Relaxed structures: CsLiHgSe2

In CsLiHgSe2, one Hg atom in 6 was replaced by Cu, Ga or In. All runs used one cell of 30 atoms, in which the atoms and the lattice relaxed.

CsLiHgSe2 (Cmme), relaxed in r2SCAN:
{"group": "Cmme", "cell": {"a": 6.399, "b": 14.95, "c": 6.443}, "sites": [["Cs", "4g", 0, 0.25, 0.2664], ["Hg", "4d", 0, 0, 0.5], ["Li", "4a", 0.25, 0, 0], ["Se", "8m", 0, 0.1078, 0.786]]}

CsLiHgSe2 (started in Cmme), relaxed in PBEsol:
{"group": "C2/m", "cell": {"a": 6.29, "b": 14.712, "c": 6.334, "beta": 90.05}, "sites": [["Cs", "4i", 0.2498, 0.5, 0.732], ["Hg", "4f", 0.25, 0.25, 0.5], ["Li", "4g", 0, 0.2501, 0], ["Se", "8j", 0.2496, 0.1392, 0.7871]]}

CsLiHgSe2 (started in Cmme), relaxed in r2SCAN+D3(BJ)-ATM:
{"group": "C2/m", "cell": {"a": 6.334, "b": 14.844, "c": 6.383, "beta": 90.05}, "sites": [["Cs", "4i", 0.2498, 0, 0.7319], ["Hg", "4f", 0.25, 0.25, 0.5], ["Li", "4g", 0, 0.25, 0], ["Se", "8j", 0.2497, 0.359, 0.7872]]}

Cu substituting for Hg in CsLiHgSe2 (Cmme), 1 in 6, spin-polarized, relaxed in r2SCAN:
{"group": "P-1", "cell": {"a": 9.042, "b": 10.264, "c": 10.306, "alpha": 91.91, "beta": 102.86, "gamma": 102.63}, "sites": [["Cs", "2i", 0.0786, 0.1671, 0.6777], ["Cs", "2i", 0.2542, 0.4969, 0.9953], ["Cs", "2i", 0.4105, 0.8399, 0.3375], ["Cu", "1a", 0, 0, 0], ["Hg", "1g", 0, 0.5, 0.5], ["Hg", "2i", 0.3093, 0.1544, 0.1546], ["Hg", "2i", 0.3419, 0.6703, 0.6729], ["Li", "2i", 0.0088, 0.249, 0.2547], ["Li", "2i", 0.3357, 0.4169, 0.4171], ["Li", "2i", 0.3385, 0.9237, 0.9168], ["Se", "2i", 0.0889, 0.8138, 0.0075], ["Se", "2i", 0.0961, 0.5141, 0.2955], ["Se", "2i", 0.2345, 0.8698, 0.6581], ["Se", "2i", 0.2436, 0.1534, 0.3739], ["Se", "2i", 0.4293, 0.4611, 0.6801], ["Se", "2i", 0.4328, 0.1835, 0.9642]]}

Cu substituting for Hg in CsLiHgSe2 (Cmme), 1 in 6, spin-polarized, relaxed in PBEsol:
{"group": "P-1", "cell": {"a": 8.829, "b": 10.11, "c": 10.149, "alpha": 92.33, "beta": 103.03, "gamma": 102.79}, "sites": [["Cs", "2i", 0.0777, 0.1679, 0.6804], ["Cs", "2i", 0.2538, 0.4957, 0.9949], ["Cs", "2i", 0.4076, 0.8395, 0.3371], ["Cu", "1a", 0, 0, 0], ["Hg", "1g", 0, 0.5, 0.5], ["Hg", "2i", 0.2994, 0.1499, 0.1499], ["Hg", "2i", 0.3487, 0.6739, 0.6743], ["Li", "2i", 0.0014, 0.2447, 0.2538], ["Li", "2i", 0.3336, 0.9227, 0.9129], ["Li", "2i", 0.3346, 0.4164, 0.4164], ["Se", "2i", 0.0887, 0.8093, 0.0112], ["Se", "2i", 0.0936, 0.5124, 0.2911], ["Se", "2i", 0.238, 0.8751, 0.6499], ["Se", "2i", 0.2427, 0.1512, 0.3767], ["Se", "2i", 0.429, 0.4579, 0.6824], ["Se", "2i", 0.436, 0.1859, 0.9631]]}

Cu substituting for Hg in CsLiHgSe2 (Cmme), 1 in 6, spin-polarized, relaxed in r2SCAN+D3(BJ)-ATM:
{"group": "P-1", "cell": {"a": 8.948, "b": 10.186, "c": 10.223, "alpha": 92.1, "beta": 102.9, "gamma": 102.71}, "sites": [["Cs", "2i", 0.0782, 0.1682, 0.678], ["Cs", "2i", 0.2543, 0.4957, 0.9947], ["Cs", "2i", 0.4094, 0.8403, 0.3377], ["Cu", "1a", 0, 0, 0], ["Hg", "1g", 0, 0.5, 0.5], ["Hg", "2i", 0.3071, 0.1533, 0.1536], ["Hg", "2i", 0.3436, 0.6713, 0.6734], ["Li", "2i", 0.008, 0.2484, 0.255], ["Li", "2i", 0.3356, 0.417, 0.4169], ["Li", "2i", 0.3375, 0.9236, 0.9167], ["Se", "2i", 0.0888, 0.8121, 0.0085], ["Se", "2i", 0.0959, 0.5141, 0.2937], ["Se", "2i", 0.2346, 0.8717, 0.6564], ["Se", "2i", 0.2434, 0.1529, 0.3756], ["Se", "2i", 0.4293, 0.4598, 0.6808], ["Se", "2i", 0.434, 0.1843, 0.9633]]}

Ga substituting for Hg in CsLiHgSe2 (Cmme), 1 in 6, relaxed in r2SCAN:
30
Lattice="-6.5307 -0.0676 6.4856 3.0641 -7.492 6.3639 3.1724 7.4948 6.3132" pbc="T T T"
Hg 0.078 -0.02 3.26
Se -0.163 -1.648 5.082
Li 1.463 0.003 6.346
Li -1.689 0.094 6.458
Li -4.949 0.044 6.574
Se 3.31 -1.572 7.631
Se -0.111 1.784 7.601
Se -0.202 5.854 7.654
Se 2.969 -5.887 7.794
Cs 3.015 3.767 8.026
Cs -0.263 -3.781 8.114
Se -3.334 -1.396 8.13
Cs -3.344 3.56 8.098
Hg 0.343 -0.237 9.193
Hg 3.142 -0.076 9.6
Ga -2.633 -0.387 10.081
Cs 2.979 -3.763 10.944
Cs -0.192 3.646 10.971
Cs -3.631 -3.986 11.224
Se -3.489 1.432 11.223
Se -0.895 -1.505 11.308
Se -0.293 -5.926 11.412
Se 2.985 1.597 11.411
Se -3.317 5.824 11.489
Li 4.576 -0.026 12.753
Li 1.325 0.091 12.767
Li -1.922 0.197 12.935
Se -0.233 1.63 14.194
Hg 2.959 -0.025 15.867
Hg -0.238 -0.07 15.986

Ga substituting for Hg in CsLiHgSe2 (Cmme), 1 in 6, relaxed in PBEsol:
30
Lattice="-6.3763 -0.0456 6.3624 3.0168 -7.3705 6.2444 3.1021 7.3881 6.2223" pbc="T T T"
Hg 0.17 -0.015 3.199
Se -0.16 -1.655 4.995
Li 1.427 0.004 6.249
Li -1.66 0.084 6.344
Li -4.84 0.065 6.427
Se 3.252 -1.568 7.483
Se -0.125 1.791 7.498
Se -0.211 5.718 7.528
Se 2.916 -5.751 7.637
Cs 2.937 3.729 7.919
Cs -0.234 -3.716 7.959
Se -3.277 -1.392 7.985
Cs -3.282 3.516 7.961
Hg 0.364 -0.258 9.029
Hg 3.146 -0.065 9.447
Ga -2.517 -0.319 9.888
Cs 2.911 -3.699 10.749
Cs -0.198 3.598 10.771
Cs -3.528 -3.886 10.996
Se -3.427 1.486 11.027
Se -0.252 -5.775 11.188
Se -0.831 -1.461 11.182
Se 2.917 1.624 11.221
Se -3.24 5.718 11.299
Li 4.48 -0.021 12.536
Li 1.263 0.079 12.523
Li -1.88 0.277 12.732
Se -0.196 1.701 13.954
Hg 2.98 -0.001 15.577
Hg -0.154 -0.031 15.705

In substituting for Hg in CsLiHgSe2 (Cmme), 1 in 6, relaxed in r2SCAN:
30
Lattice="-6.44 0.0022 6.457 3.1647 -7.5434 6.3994 3.2529 7.6591 6.4927" pbc="T T T"
Hg 0.154 0.062 3.135
Se 0.822 -1.561 4.87
Li -4.854 0.045 6.453
Li 1.673 0.302 6.577
Li -1.726 0.293 6.748
Se 3.019 -5.871 7.739
Se -0.036 1.799 7.811
Se -0.05 6.031 7.788
Se -3.249 -1.419 7.894
Se 3.333 -1.435 7.885
Cs -0.042 -3.598 8.083
Cs -3.293 3.706 8.142
Cs 3.23 3.854 8.102
Hg 0.244 -0.024 9.669
Hg 3.071 0.085 9.843
In -3.15 -0.606 10.322
Cs -3.236 -4.347 11.02
Cs 3.21 -3.74 11.122
Cs -0.104 3.777 11.109
Se 0.037 -5.972 11.406
Se -0.975 -1.635 11.419
Se -3.262 1.724 11.365
Se -3.198 6.051 11.55
Se 3.234 1.858 11.594
Li 4.768 0.112 12.865
Li -1.718 0.27 12.977
Li 1.713 0.313 12.954
Se 0.009 1.689 14.217
Hg -0.136 -0.042 15.972
Hg 3.192 0.105 16.034

In substituting for Hg in CsLiHgSe2 (Cmme), 1 in 6, relaxed in PBEsol:
30
Lattice="-6.2457 -0.0196 6.3622 3.1101 -7.4904 6.3717 3.095 7.4332 6.3121" pbc="T T T"
Hg 0.025 0.048 3.127
Se 0.501 -1.561 4.922
Li -4.679 -0.019 6.387
Li -1.508 0.074 6.479
Li 1.63 0.25 6.452
Se 3.253 -1.558 7.578
Se -0.155 5.764 7.571
Se 2.977 -5.855 7.672
Se -0.014 1.785 7.672
Se -3.097 -1.519 7.815
Cs -0.025 -3.696 8.027
Cs -3.184 3.528 8.044
Cs 3.134 3.734 7.994
Hg 0.141 -0.069 9.347
Hg 3.001 -0.123 9.591
In -3.085 -0.68 10.25
Cs -3.114 -4.264 11.027
Cs 3.12 -3.8 10.978
Cs -0.051 3.683 10.963
Se -0.669 -1.563 11.242
Se -3.167 1.696 11.213
Se 0.092 -5.961 11.327
Se -3.149 5.764 11.29
Se 3.039 1.616 11.36
Li 4.567 -0.101 12.638
Li 1.459 0.015 12.667
Li -1.643 0.27 12.776
Se 0.034 1.62 14.075
Hg -0.146 -0.168 15.768
Hg 3.022 -0.091 15.764

In substituting for Hg in CsLiHgSe2 (Cmme), 1 in 6, relaxed in r2SCAN+D3(BJ)-ATM:
30
Lattice="-6.3509 -0.0046 6.4031 3.1219 -7.5026 6.355 3.1909 7.5813 6.4136" pbc="T T T"
Hg 0.113 0.063 3.129
Se 0.749 -1.567 4.864
Li -4.783 0.033 6.404
Li 1.645 0.286 6.528
Li -1.661 0.229 6.656
Se 2.984 -5.835 7.68
Se -0.042 1.793 7.737
Se -0.09 5.943 7.663
Se -3.202 -1.456 7.829
Se 3.302 -1.469 7.785
Cs -0.04 -3.606 8.042
Cs 3.172 3.815 8.032
Cs -3.24 3.652 8.079
Hg 0.232 -0.04 9.567
Hg 3.036 0.042 9.748
In -3.114 -0.625 10.244
Cs -3.185 -4.322 10.946
Cs 3.139 -3.723 11.013
Cs -0.082 3.769 11.013
Se 0.051 -5.957 11.32
Se -0.928 -1.636 11.348
Se -3.229 1.705 11.269
Se -3.167 5.966 11.429
Se 3.163 1.83 11.482
Li 4.677 0.077 12.736
Li 1.62 0.244 12.772
Li -1.697 0.272 12.866
Se 0.014 1.682 14.088
Hg -0.152 -0.076 15.816
Hg 3.11 0.06 15.859
